Relaxed structures: WV2S2Se4

In WV2S2Se4, the spins of the V atoms were started parallel, alternating in sign from one plane of V to the next, or absent. Indices refer to the conventional cell of the ordered crystal (P3m1). The atoms, the lattice and the sizes of the moments relaxed in each state.

WV2S2Se4 (P3m1), spins ferromagnetic, unstable to distortion according to a learned potential, relaxed in rev-vdW-DF2 (VASP):
{"group": "P3m1", "cell": {"a": 3.255, "c": 19.471}, "sites": [["S", "1b", "1/3", "2/3", 0.5707], ["S", "1b", "1/3", "2/3", 0.7297], ["Se", "1a", 0, 0, 0.2454], ["Se", "1a", 0, 0, 0.4111], ["Se", "1b", "1/3", "2/3", 0.0838], ["Se", "1b", "1/3", "2/3", 0.9179], ["V", "1a", 0, 0, 0.0011], ["V", "1b", "1/3", "2/3", 0.3281], ["W", "1a", 0, 0, 0.6502]]}

WV2S2Se4 (started in P3m1), spins alternating (11-20) planes, relaxed in rev-vdW-DF2 (VASP):
{"group": "Cm", "cell": {"a": 5.625, "b": 3.247, "c": 19.412, "beta": 90.32}, "sites": [["S", "2a", 0.3357, 0, 0.5703], ["S", "2a", 0.3388, 0, 0.73], ["Se", "2a", 0.0012, 0, 0.4111], ["Se", "2a", 0.3281, 0, 0.9179], ["Se", "2a", 0.3314, 0, 0.0839], ["Se", "2a", 0.4981, 0.5, 0.2452], ["V", "2a", 0.3329, 0, 0.3282], ["V", "2a", 0.4965, 0.5, 0.0011], ["W", "2a", 0.004, 0, 0.6502]]}

WV2S2Se4 (P3m1), no spin, relaxed in rev-vdW-DF2 (VASP):
{"group": "P3m1", "cell": {"a": 3.247, "c": 19.421}, "sites": [["S", "1b", "1/3", "2/3", 0.5703], ["S", "1b", "1/3", "2/3", 0.73], ["Se", "1a", 0, 0, 0.2453], ["Se", "1a", 0, 0, 0.4111], ["Se", "1b", "1/3", "2/3", 0.0838], ["Se", "1b", "1/3", "2/3", 0.9179], ["V", "1a", 0, 0, 0.0011], ["V", "1b", "1/3", "2/3", 0.3282], ["W", "1a", 0, 0, 0.6502]]}
